PdNi5 (R32)

The starting structure is that of Ni (P6_3/mmc), with 1/6 of the Ni replaced by Pd in one ordered arrangement.

Method
VASP relaxed the cell in PBE, with PBE PAW potentials (Ni, Pd), a 450 eV cutoff, Gaussian smearing of 0.1 eV.

Computing times, on virtual CPUs of a shared server
Method | k-points | One run
PBE (VASP) | 10×10×10 | 62 s on 8 CPUs
One run is the wall time to compute the 6-atom cell from scratch, at fixed geometry with those k-points, plus any analysis of its bands, orbitals and charges, which differs between methods.

The density of states is a broadened average over interpolated bands, and can be 20% or more from the value at the Fermi level itself. The spins were started parallel. A review of the runs doubts the density of states, as the average over energy may be far from the value at the Fermi level itself, and can even change the other way.

Structure
The crystal is trigonal (R32). Its primitive cell in POSCAR format:
PdNi5
1.0
2.2062 1.2738 4.18
-2.2062 1.2738 4.18
0 -2.5475 4.18
Ni Pd
5 1
Direct
0.3321 0.3321 0.3321
0.5 0.1741 0.8259
0.6679 0.6679 0.6679
0.8259 0.5 0.1741
0.1741 0.8259 0.5
0 0 0

Properties
Property | PBE
Formation energy (eV/atom) | 0.060
Spin moment per atom (μB) | 0.60
Volume per atom (Å³) | 11.75
Density of states within 0.4 eV of E_F (states/eV per atom) | 1.69

It has no band gap in PBE, and the states at the Fermi level are mainly Ni d. PBE in the program GPAW has no result, as it didn't converge within the allowed steps.

Stability
In PBE it is unstable against its elements.